Mg4Au2Sn (R-3m)

The starting structure is a calculated one from the Alexandria database (agm006008054).

How was it computed?
Structure relaxed by r2SCAN in our DFT code. Relaxed separately: PBEsol (our DFT code), the machine-learned potential PET-MAD-S 1.6 and MS-PBEl (VASP).

Computing times, on virtual CPUs of a shared AMD EPYC server
Method | k-points | One run
r2SCAN (our DFT code) | 10×10×10 | 79 s on 1 CPU
r2SCAN (VASP) | 10×10×10 | not given
PBEsol (our DFT code) | 10×10×10 | 48 s on 1 CPU
r2SCAN+SOC (our DFT code) | 10×10×10 | 78 s on 4 CPUs
MS-PBEl (VASP) | 10×10×10 | not given
HSE06 (our DFT code) | 10×10×10 | 47 s on 16 CPUs
PET-MAD-S 1.6 | n/a | under 1 s on 1 CPU
One run is the wall time to compute the 7-atom cell from scratch, at fixed geometry with those k-points, plus any analysis of its bands, orbitals and charges, which differs between methods.

MS-PBEl is a meta-GGA “made simple”, meant for molecules on metals. The density of states is a broadened average over interpolated bands, and can be 20% or more from the value at the Fermi level itself.

Where are the atoms?
The crystal is trigonal (R-3m). Its primitive cell in extended XYZ format, in Å:
7
Lattice="2.317 4.0132 0 2.317 -4.0132 0 -2.317 -1.3377 -7.8552" pbc="T T T"
Mg 2.317 -1.338 -4.776
Mg 0 0 -3.079
Mg 0 -2.675 -6.546
Mg 2.317 1.338 -1.309
Sn 0 0 0
Au 2.317 -1.338 -2.091
Au 0 0 -5.764

What is known of its stability?
At 0 K, PBEsol finds no imaginary vibration at the zone centre.

What does the calculation predict?
Property | r2SCAN | PBEsol | PET-MAD-S 1.6 | MS-PBEl
Formation energy (eV/atom) | −0.387 | −0.389 | −0.397 | −0.439
Volume per atom (Å³) | 20.87 | 20.57 | 20.71 | 20.88
Bulk modulus (GPa) | n/a | 61 | 62 | n/a
Density of states at E_F (states/eV per atom) | 0.31 | 0.34 | n/a | 0.33
Shear modulus (GPa) | n/a | 16 | 20 | n/a
Debye temperature from elasticity (K) | n/a | 187 | 209 | n/a
Highest phonon at Γ (cm⁻¹) | n/a | 268 | 273 | n/a

It has no band gap in r2SCAN. It has none in HSE06 either.